Relaxed structures: FeCoPd

In FeCoPd, every Fe atom was replaced by Mn, Ni or Pt. Each began in the structure of FeCoPd, and the atoms and the lattice relaxed within its symmetry.

NiCoPd (I4mm), spin-polarized, relaxed in PBE (VASP):
{"group": "I4mm", "cell": {"a": 2.639, "c": 10.777}, "sites": [["Co", "2a", 0, 0, 0.6755], ["Ni", "2a", 0, 0, 0.3232], ["Pd", "2a", 0, 0, 0.0013]]}

PtCoPd (I4mm), held on the lattice of FeCoPd, spin-polarized, relaxed in PBE (VASP):
{"group": "I4mm", "cell": {"a": 2.813, "c": 9.831}, "sites": [["Co", "2a", 0, 0, 0.6667], ["Pd", "2a", 0, 0, 0.0111], ["Pt", "2a", 0, 0, 0.3222]]}
